Relaxed structures: CdNi3O4

One point defect at a time was put into CdNi3O4: Cd vacancy; Ni-on-Cd antisite. The perfect cell has 32 atoms. Its lattice was held, and the atoms relaxed.

CdNi3O4 (Pm-3m), spin-polarized, relaxed in PBEsol (VASP):
{"group": "Pm-3m", "cell": {"a": 4.331}, "sites": [["Cd", "1a", 0, 0, 0], ["Ni", "3c", 0, 0.5, 0.5], ["O", "1b", 0.5, 0.5, 0.5], ["O", "3d", 0, 0, 0.5]]}

A neutral Cd vacancy in CdNi3O4 (Pm-3m), 32-atom cell, spin-polarized, relaxed in PBEsol (VASP):
{"group": "Im-3m", "cell": {"a": 8.663}, "sites": [["Cd", "6b", 0, 0, 0.5], ["Ni", "24h", 0, 0.2394, 0.2394], ["O", "8c", 0.25, 0.25, 0.25], ["O", "12d", 0, 0.25, 0.5], ["O", "12e", 0, 0, 0.2421]]}

A neutral Ni-on-Cd antisite in CdNi3O4 (Pm-3m), 32-atom cell, spin-polarized, relaxed in PBEsol (VASP):
{"group": "Im-3m", "cell": {"a": 8.663}, "sites": [["Cd", "6b", 0, 0, 0.5], ["Ni", "2a", 0, 0, 0], ["Ni", "24h", 0, 0.2472, 0.2472], ["O", "8c", 0.25, 0.25, 0.25], ["O", "12d", 0, 0.25, 0.5], ["O", "12e", 0, 0, 0.221]]}
